Relaxed structures: MgO

Biaxial strain was applied to MgO in the (111) plane. Positive strain is tensile. The atoms and the rest of the lattice relaxed, so that the only stress is the imposed one.

MgO (Fm-3m), -1.2% biaxial strain in the (111) plane, relaxed in PBEsol (Quantum ESPRESSO):
{"group": "R-3m", "cell": {"a": 2.946, "c": 7.334}, "sites": [["Mg", "3a", 0, 0, 0], ["O", "3b", 0, 0, 0.5]]}

MgO (Fm-3m), -1.2% biaxial strain in the (111) plane, relaxed in WC (ABINIT):
{"group": "R-3m", "cell": {"a": 2.948, "c": 7.339}, "sites": [["Mg", "3a", 0, 0, 0], ["O", "3b", 0, 0, 0.5]]}

MgO (Fm-3m), -1.2% biaxial strain in the (111) plane, relaxed in LAK (VASP):
{"group": "R-3m", "cell": {"a": 2.936, "c": 7.308}, "sites": [["Mg", "3a", 0, 0, 0], ["O", "3b", 0, 0, 0.5]]}

MgO (Fm-3m), -1.2% biaxial strain in the (111) plane, relaxed in PBE (CP2K):
{"group": "R-3m", "cell": {"a": 2.993, "c": 7.447}, "sites": [["Mg", "3a", 0, 0, 0], ["O", "3b", 0, 0, 0.5]]}

MgO (Fm-3m), -2.4% biaxial strain in the (111) plane, relaxed in PBEsol (Quantum ESPRESSO):
{"group": "R-3m", "cell": {"a": 2.91, "c": 7.364}, "sites": [["Mg", "3a", 0, 0, 0], ["O", "3b", 0, 0, 0.5]]}

MgO (Fm-3m), -2.4% biaxial strain in the (111) plane, relaxed in WC (ABINIT):
{"group": "R-3m", "cell": {"a": 2.912, "c": 7.37}, "sites": [["Mg", "3a", 0, 0, 0], ["O", "3b", 0, 0, 0.5]]}

MgO (Fm-3m), -2.4% biaxial strain in the (111) plane, relaxed in LAK (VASP):
{"group": "R-3m", "cell": {"a": 2.901, "c": 7.337}, "sites": [["Mg", "3a", 0, 0, 0], ["O", "3b", 0, 0, 0.5]]}

MgO (Fm-3m), -2.4% biaxial strain in the (111) plane, relaxed in PBE (CP2K):
{"group": "R-3m", "cell": {"a": 2.957, "c": 7.474}, "sites": [["Mg", "3a", 0, 0, 0], ["O", "3b", 0, 0, 0.5]]}

MgO (Fm-3m), -3.6% biaxial strain in the (111) plane, relaxed in PBEsol (Quantum ESPRESSO):
{"group": "R-3m", "cell": {"a": 2.874, "c": 7.395}, "sites": [["Mg", "3a", 0, 0, 0], ["O", "3b", 0, 0, 0.5]]}

MgO (Fm-3m), -3.6% biaxial strain in the (111) plane, relaxed in WC (ABINIT):
{"group": "R-3m", "cell": {"a": 2.876, "c": 7.401}, "sites": [["Mg", "3a", 0, 0, 0], ["O", "3b", 0, 0, 0.5]]}

MgO (Fm-3m), -3.6% biaxial strain in the (111) plane, relaxed in LAK (VASP):
{"group": "R-3m", "cell": {"a": 2.865, "c": 7.366}, "sites": [["Mg", "3a", 0, 0, 0], ["O", "3b", 0, 0, 0.5]]}

MgO (Fm-3m), -3.6% biaxial strain in the (111) plane, relaxed in PBE (CP2K):
{"group": "R-3m", "cell": {"a": 2.921, "c": 7.501}, "sites": [["Mg", "3a", 0, 0, 0], ["O", "3b", 0, 0, 0.5]]}

MgO (Fm-3m), -3.6% biaxial strain in the (111) plane, other dimensions held, relaxed in PBEsol (Quantum ESPRESSO):
{"group": "R-3m", "cell": {"a": 2.874, "c": 7.303}, "sites": [["Mg", "3a", 0, 0, 0], ["O", "3b", 0, 0, 0.5]]}

MgO (Fm-3m), -3.6% biaxial strain in the (111) plane, other dimensions held, relaxed in WC (ABINIT):
{"group": "R-3m", "cell": {"a": 2.876, "c": 7.308}, "sites": [["Mg", "3a", 0, 0, 0], ["O", "3b", 0, 0, 0.5]]}

MgO (Fm-3m), -3.6% biaxial strain in the (111) plane, other dimensions held, relaxed in LAK (VASP):
{"group": "R-3m", "cell": {"a": 2.865, "c": 7.28}, "sites": [["Mg", "3a", 0, 0, 0], ["O", "3b", 0, 0, 0.5]]}

MgO (Fm-3m), -3.6% biaxial strain in the (111) plane, other dimensions held, relaxed in PBE (CP2K):
{"group": "R-3m", "cell": {"a": 2.921, "c": 7.421}, "sites": [["Mg", "3a", 0, 0, 0], ["O", "3b", 0, 0, 0.5]]}
